Monoclinic TiWSe4 from first principles

TiWSe4 was built from HfTeSe4 (P2/m) by replacing Te by W, then replacing Hf by Ti.

Structure relaxed by r2SCAN+rVV10 in our DFT code. Also run on that structure: the hybrid HSE06 (our DFT code). Relaxed separately: rVV10 (our DFT code).

Computing times, on virtual CPUs of a shared AMD EPYC server
Method | k-points | One run
r2SCAN+rVV10 (our DFT code) | 6×11×6 | 76 s on 1 CPU
rVV10 (our DFT code) | 6×11×6 | 62 s on 1 CPU
revTPSS (VASP) | 6×11×6 | not given
HSE06 (our DFT code) | 5×9×5 | 80 s on 4 CPUs
One run is the wall time to compute the 6-atom cell from scratch, at fixed geometry with those k-points, plus any analysis of its bands, orbitals and charges, which differs between methods.

A machine-learned potential finds that this structure, once disturbed, distorts and gains at least 35 meV per atom. HSE06 tends to make a metal's bands too wide and its moments too large, so a GGA is often nearer to measurement. The density of states is a broadened average over interpolated bands, and can be 20% or more from the value at the Fermi level itself.

The crystal is monoclinic (P2/m). Its primitive cell in fractional coordinates:
a, b, c = 6.241, 3.429, 5.929 Å; α, β, γ = 90°, 89.96°, 90°
Se 0.257 0 0.3333
Se 0.743 0 0.6667
Se 0.255 0.5 0.8337
Se 0.745 0.5 0.1663
W 0 0.5 0.5
Ti 0 0 0

Property | r2SCAN+rVV10 | HSE06 | rVV10
Formation energy (eV/atom) | −0.804 | n/a | −0.639
Volume per atom (Å³) | 21.15 | n/a | 21.80
Bulk modulus (GPa) | 43 | n/a | 44
Density of states at E_F (states/eV per atom) | 0.53 | 0.39 | 0.62
Shear modulus (GPa) | 29 | n/a | 27
Highest phonon at Γ (cm⁻¹) | n/a | n/a | 300

It has no band gap in r2SCAN+rVV10, and the states at the Fermi level are mainly W d, Se p and Ti d. It has none in HSE06 either.

At 0 K, rVV10 finds no imaginary vibration at the zone centre.